Crystal record: SnMoO5 (Pmn21)

SnMoO5 was modelled from SnWO5 (Pmn21; itself made from Ta2O5 by substitution) by replacing W by Mo.

How was it computed?
Structure relaxed by PBEsol in the program VASP. Also run on that structure: the hybrid PBE0@PBE (GPAW). Relaxed separately: the machine-learned potential PET-OMat-S.

Computing times, on virtual CPUs of a shared server
Method | k-points | One run
PBEsol (VASP) | 8×8×2 | not given
SCAN (VASP) | 8×8×2 | not given
PBE0@PBE (GPAW) | 5×5×1 | 6.7 min on 8 CPUs
PET-OMat-S | n/a | under 1 s on 1 CPU
One run is the wall time to compute the 14-atom cell from scratch, at fixed geometry with those k-points, plus any analysis of its bands, orbitals and charges, which differs between methods.

The PBE0@PBE k-mesh misses a band edge, which was reached by a step of 0.09 eV along the PBEsol bands.

Where are the atoms?
The crystal is orthorhombic (Pmn21). Its primitive cell in extended XYZ format, in Å:
14
Lattice="0 0 3.7743 -3.8796 0 0 0 -13.3978 0" pbc="T T T"
O -0.008 -10.665 1.887
O -0.073 -8.967 0
O -3.871 -3.966 0
O -3.806 -2.268 1.887
O -1.844 -1.994 0
O -1.966 -4.992 1.887
O -2.035 -8.693 1.887
O -0.062 -6.886 1.887
O -3.817 -0.187 0
O -1.914 -11.691 0
Sn -3.849 -11.457 0
Sn -0.03 -4.758 1.887
Mo -0.309 -8.63 1.887
Mo -3.571 -1.932 0

What does the calculation predict?
Property | Method and value
Band gap (eV) | PBEsol gives 0.70, PBE0@PBE gives 3.17
Formation energy (eV/atom) | PBEsol gives −1.748
Volume per atom (Å³) | PBEsol gives 14.01, PET-OMat-S gives 14.45
Harmonic-mean electron mass (m_e) | PBEsol gives 1.148

In PBEsol the gap is indirect; the valence edge is mainly O p; the conduction edge is mainly Mo d and O p.

What is known of its stability?
At 0 K, PET-OMat-S finds a vibration that is very soft or unstable.